Relaxed structures: Ba2InTe4

One point defect at a time was put into Ba2InTe4: In vacancy; Te-on-In antisite; In-on-Te antisite (site 2 of 3). The perfect cell has 28 atoms. Its lattice was held, and the atoms relaxed.

A neutral In vacancy in Ba2InTe4 (P21/m), 28-atom cell, relaxed in r2SCAN:
27
Lattice="8.3741 6.8362 -0.001 8.3741 -6.8362 -0.001 -5.3916 0 -9.5065" pbc="T T T"
Ba 0.758 1.636 -8.838
Ba 9.132 1.782 -8.839
Te 1.998 5.127 -8.622
Te 2.011 -1.709 -8.349
In 4.44 -5.025 -7.767
In 4.44 1.607 -7.767
Te 6.531 -3.194 -7.106
Te 6.531 -0.224 -7.106
Te -1.895 0.023 -7.04
Te 6.479 3.395 -7.041
Te 2.519 1.691 -5.807
Te 10.893 1.727 -5.808
Ba 3.583 5.127 -5.444
Ba 3.654 -1.709 -5.315
Ba 7.825 -5.005 -4.163
Ba 7.825 1.587 -4.163
Te 8.896 -1.709 -3.854
Te 0.465 -1.709 -3.669
Te 5.081 -3.826 -2.41
Te 13.02 0.2 -2.428
Te 5.081 0.408 -2.41
Te 4.646 3.218 -2.427
In 6.836 5.127 -1.8
Te 9.326 -5.193 -0.948
Te 9.326 1.775 -0.948
Ba 10.245 -1.709 -0.723
Ba 2.366 -1.709 -0.586

A neutral In vacancy in Ba2InTe4 (P21/m), 28-atom cell, relaxed in PBEsol:
27
Lattice="8.1969 6.6838 -0.0133 8.1969 -6.6838 -0.0133 -5.2636 0 -9.3334" pbc="T T T"
Ba 0.728 1.561 -8.765
Ba 8.925 1.781 -8.778
Te 1.966 5.013 -8.418
Te 2.102 -1.671 -8.228
In 4.292 -4.917 -7.638
In 4.292 1.575 -7.638
Te 6.453 -3.21 -6.984
Te 6.453 -0.132 -6.984
Te -1.826 -0.071 -6.913
Te 6.371 3.413 -6.926
Te 2.384 1.659 -5.678
Te 10.581 1.683 -5.691
Ba 3.561 5.013 -5.281
Ba 3.641 -1.671 -5.189
Ba 7.516 -4.904 -4.051
Ba 7.516 1.562 -4.051
Te 8.731 -1.671 -3.793
Te 0.449 -1.671 -3.665
Te 12.827 0.281 -2.424
Te 4.63 3.06 -2.411
Te 4.971 -3.291 -2.332
Te 4.971 -0.051 -2.332
In 6.663 5.013 -1.773
Te 9.143 -5.06 -1.003
Te 9.143 1.718 -1.003
Ba 10.23 -1.671 -0.734
Ba 2.274 -1.671 -0.634

A neutral Te-on-In antisite in Ba2InTe4 (P21/m), 28-atom cell, relaxed in r2SCAN:
28
Lattice="8.3741 6.8362 -0.001 8.3741 -6.8362 -0.001 -5.3916 0 -9.5065" pbc="T T T"
Ba 0.646 1.785 -8.883
Ba 9.04 1.751 -8.903
Te 2.001 5.231 -8.568
Te 1.783 -1.633 -8.205
In 4.367 -4.999 -7.751
In 4.34 1.628 -7.725
Te 6.466 -3.119 -7.076
Te 6.48 -0.183 -7.058
Te -1.95 0.082 -7.108
Te 6.449 3.349 -7.076
Te 10.791 1.719 -5.833
Te 2.473 1.698 -5.731
Ba 3.729 5.115 -5.429
Ba 3.647 -1.755 -5.242
Ba 7.66 -5.043 -4.185
Ba 7.654 1.725 -4.115
Te 8.922 -1.652 -4.008
Te 0.497 -1.618 -3.66
Te 4.641 -3.871 -2.505
Te 13.088 0.156 -2.524
Te 4.839 3.435 -2.435
Te 5.233 -0.221 -2.269
In 6.91 5.147 -1.752
Te 7.296 -1.994 -1.542
Te 9.326 -4.947 -0.97
Te 9.271 1.723 -0.918
Ba 10.635 -1.6 -0.681
Ba 2.314 -1.754 -0.549

A neutral Te-on-In antisite in Ba2InTe4 (P21/m), 28-atom cell, relaxed in PBEsol:
28
Lattice="8.1969 6.6838 -0.0133 8.1969 -6.6838 -0.0133 -5.2636 0 -9.3334" pbc="T T T"
Ba 8.869 1.726 -8.775
Ba 0.651 1.73 -8.725
Te 1.964 5.123 -8.377
Te 1.804 -1.594 -8.029
In 4.284 -4.911 -7.621
In 4.231 1.619 -7.603
Te -1.857 -0.032 -6.988
Te 6.362 3.362 -6.967
Te 6.389 -3.112 -6.95
Te 6.407 -0.075 -6.925
Te 10.559 1.661 -5.696
Te 2.403 1.658 -5.584
Ba 3.651 4.99 -5.326
Ba 3.662 -1.699 -5.17
Ba 7.429 -4.963 -4.127
Ba 7.46 1.707 -4.054
Te 8.697 -1.62 -4.014
Te 0.496 -1.584 -3.674
Te 4.504 -3.723 -2.454
Te 12.779 0.132 -2.491
Te 4.674 3.314 -2.395
Te 5.115 -0.196 -2.227
In 6.78 4.999 -1.736
Te 7.194 -2.015 -1.546
Te 9.132 -4.817 -1.022
Te 9.081 1.708 -0.972
Ba 2.243 -1.69 -0.584
Ba 10.426 -1.546 -0.594

A neutral In-on-Te antisite (site 2 of 3) in Ba2InTe4 (P21/m), 28-atom cell, relaxed in r2SCAN:
28
Lattice="8.3741 6.8362 -0.001 8.3741 -6.8362 -0.001 -5.3916 0 -9.5065" pbc="T T T"
Ba 0.66 1.517 -8.837
Ba 9.034 1.901 -8.838
Te 2.118 -1.709 -8.494
Te 2.027 5.127 -8.513
In 4.324 -5.217 -7.68
In 4.324 1.799 -7.68
Te -1.969 -0.156 -7.035
Te 6.405 3.574 -7.036
Te 6.469 -3.457 -6.896
Te 6.469 0.039 -6.896
In 8.758 -1.709 -5.922
Te 10.765 1.601 -5.692
Te 2.391 1.817 -5.691
Ba 3.576 -1.709 -5.354
Ba 3.908 5.127 -5.124
Ba 7.583 -5.264 -4.063
Ba 7.583 1.846 -4.063
Te 0.379 -1.709 -3.597
Te 5.004 -3.174 -2.382
Te 5.004 -0.244 -2.382
Te 13.191 0.305 -2.289
Te 4.817 3.113 -2.287
In 7.693 -1.709 -1.949
In 6.68 5.127 -1.716
Te 9.346 -5.068 -0.905
Te 9.346 1.65 -0.905
Ba 2.238 -1.709 -0.587
Ba 10.869 -1.709 -0.307

A neutral In-on-Te antisite (site 2 of 3) in Ba2InTe4 (P21/m), 28-atom cell, relaxed in PBEsol:
28
Lattice="8.1969 6.6838 -0.0133 8.1969 -6.6838 -0.0133 -5.2636 0 -9.3334" pbc="T T T"
Ba 0.709 1.513 -8.692
Ba 8.906 1.829 -8.706
Te 2.07 -1.671 -8.325
Te 2.083 5.013 -8.283
In 4.101 -5.179 -7.612
In 4.101 1.837 -7.612
Te -1.823 -0.2 -6.928
Te 6.374 3.542 -6.942
Te 6.318 -3.46 -6.84
Te 6.318 0.118 -6.84
In 8.569 -1.671 -5.677
Te 10.534 1.477 -5.426
Te 2.337 1.865 -5.413
Ba 3.528 -1.671 -5.257
Ba 3.878 5.013 -4.99
Ba 7.374 -5.138 -3.99
Ba 7.374 1.796 -3.99
Te 0.359 -1.671 -3.635
Te 4.877 -3.156 -2.344
Te 4.877 -0.186 -2.344
Te 12.878 0.289 -2.221
Te 4.681 3.053 -2.208
In 7.536 -1.671 -1.968
In 6.608 5.013 -1.658
Te 9.229 -4.936 -1.071
Te 9.229 1.594 -1.071
Ba 2.192 -1.671 -0.663
Ba 10.605 -1.671 -0.332
